Relaxed structures: Ta3Ru4Cu

One point defect at a time was put into Ta3Ru4Cu: Ru vacancy (next to 2 Cu, 6 Ru and 6 Ta); Cu-on-Ta antisite (8-fold site); B interstitial. The perfect cell has 32 atoms. Its lattice was held, and the atoms relaxed.

A neutral Ru vacancy (next to 2 Cu, 6 Ru and 6 Ta) in Ta3Ru4Cu (Pmmm), 32-atom cell, relaxed in r2SCAN:
{"group": "Fmm2", "cell": {"a": 8.618, "b": 12.918, "c": 17.264}, "sites": [["Cu", "8c", 0, 0.1204, 0.6266], ["Cu", "8c", 0, 0.1277, 0.1247], ["Ru", "4a", 0, 0, 0.2525], ["Ru", "4a", 0, 0, 0.497], ["Ru", "4a", 0, 0, 0.9971], ["Ru", "8b", 0.25, 0.25, 0.1261], ["Ru", "8b", 0.25, 0.25, 0.3755], ["Ru", "8c", 0, 0.2492, 0.9962], ["Ru", "8c", 0, 0.2493, 0.2528], ["Ru", "8d", 0.2409, 0, 0.1258], ["Ru", "8d", 0.2471, 0, 0.8738], ["Ta", "8c", 0, 0.1239, 0.8736], ["Ta", "8c", 0, 0.1251, 0.3734], ["Ta", "16e", 0.2408, 0.1216, 0.7401], ["Ta", "16e", 0.2497, 0.1253, 0.5109]]}

A neutral Ru vacancy (next to 2 Cu, 6 Ru and 6 Ta) in Ta3Ru4Cu (Pmmm), 32-atom cell, relaxed in PBEsol:
{"group": "Fmm2", "cell": {"a": 8.513, "b": 13.001, "c": 17.101}, "sites": [["Cu", "8c", 0, 0.1208, 0.6267], ["Cu", "8c", 0, 0.1276, 0.1246], ["Ru", "4a", 0, 0, 0.2517], ["Ru", "4a", 0, 0, 0.4983], ["Ru", "4a", 0, 0, 0.9987], ["Ru", "8b", 0.25, 0.25, 0.1261], ["Ru", "8b", 0.25, 0.25, 0.3752], ["Ru", "8c", 0, 0.2489, 0.2519], ["Ru", "8c", 0, 0.2495, 0.997], ["Ru", "8d", 0.2422, 0, 0.1256], ["Ru", "8d", 0.2472, 0, 0.8742], ["Ta", "8c", 0, 0.1238, 0.8736], ["Ta", "8c", 0, 0.1251, 0.3734], ["Ta", "16e", 0.2409, 0.1215, 0.7402], ["Ta", "16e", 0.2498, 0.1255, 0.5103]]}

A neutral Cu-on-Ta antisite (8-fold site) in Ta3Ru4Cu (Pmmm), 32-atom cell, relaxed in r2SCAN:
{"group": "Fmmm", "cell": {"a": 8.618, "b": 12.918, "c": 17.264}, "sites": [["Cu", "4a", 0, 0, 0], ["Cu", "8c", 0, 0.25, 0.25], ["Cu", "8i", 0, 0, 0.2462], ["Ru", "16k", 0.25, 0.122, 0.25], ["Ru", "16m", 0, 0.1207, 0.3761], ["Ru", "16m", 0, 0.1312, 0.1239], ["Ru", "16o", 0.2485, 0.1275, 0.5], ["Ta", "4b", 0, 0, 0.5], ["Ta", "8h", 0, 0.2497, 0.5], ["Ta", "16j", 0.25, 0.25, 0.136], ["Ta", "16n", 0.2367, 0, 0.1288]]}

A neutral Cu-on-Ta antisite (8-fold site) in Ta3Ru4Cu (Pmmm), 32-atom cell, relaxed in PBEsol:
{"group": "Fmmm", "cell": {"a": 8.513, "b": 13.001, "c": 17.101}, "sites": [["Cu", "4a", 0, 0, 0], ["Cu", "8c", 0, 0.25, 0.25], ["Cu", "8i", 0, 0, 0.2452], ["Ru", "16k", 0.25, 0.1213, 0.25], ["Ru", "16m", 0, 0.1199, 0.3752], ["Ru", "16m", 0, 0.1318, 0.1238], ["Ru", "16o", 0.2497, 0.1277, 0.5], ["Ta", "4b", 0, 0, 0.5], ["Ta", "8h", 0, 0.2475, 0.5], ["Ta", "16j", 0.25, 0.25, 0.1364], ["Ta", "16n", 0.2354, 0, 0.1285]]}

A neutral B interstitial in Ta3Ru4Cu (Pmmm), 32-atom cell, relaxed in r2SCAN:
{"group": "Fmmm", "cell": {"a": 8.618, "b": 12.918, "c": 17.264}, "sites": [["B", "4a", 0, 0, 0], ["Cu", "8h", 0, 0.1244, 0.5], ["Cu", "8h", 0, 0.1484, 0], ["Ru", "8d", 0.25, 0, 0.25], ["Ru", "8e", 0.25, 0.25, 0], ["Ru", "8f", 0.25, 0.25, 0.25], ["Ru", "8g", 0.2418, 0, 0], ["Ru", "8i", 0, 0, 0.1244], ["Ru", "8i", 0, 0, 0.3738], ["Ru", "16m", 0, 0.2496, 0.3715], ["Ta", "16m", 0, 0.1248, 0.2495], ["Ta", "32p", 0.2466, 0.1265, 0.3823]]}

A neutral B interstitial in Ta3Ru4Cu (Pmmm), 32-atom cell, relaxed in PBEsol:
{"group": "Fmmm", "cell": {"a": 8.513, "b": 13.001, "c": 17.101}, "sites": [["B", "4a", 0, 0, 0], ["Cu", "8h", 0, 0.125, 0.5], ["Cu", "8h", 0, 0.1469, 0], ["Ru", "8d", 0.25, 0, 0.25], ["Ru", "8e", 0.25, 0.25, 0], ["Ru", "8f", 0.25, 0.25, 0.25], ["Ru", "8g", 0.2447, 0, 0], ["Ru", "8i", 0, 0, 0.1242], ["Ru", "8i", 0, 0, 0.3749], ["Ru", "16m", 0, 0.2498, 0.1278], ["Ta", "16m", 0, 0.1248, 0.2498], ["Ta", "32p", 0.2466, 0.1265, 0.3822]]}
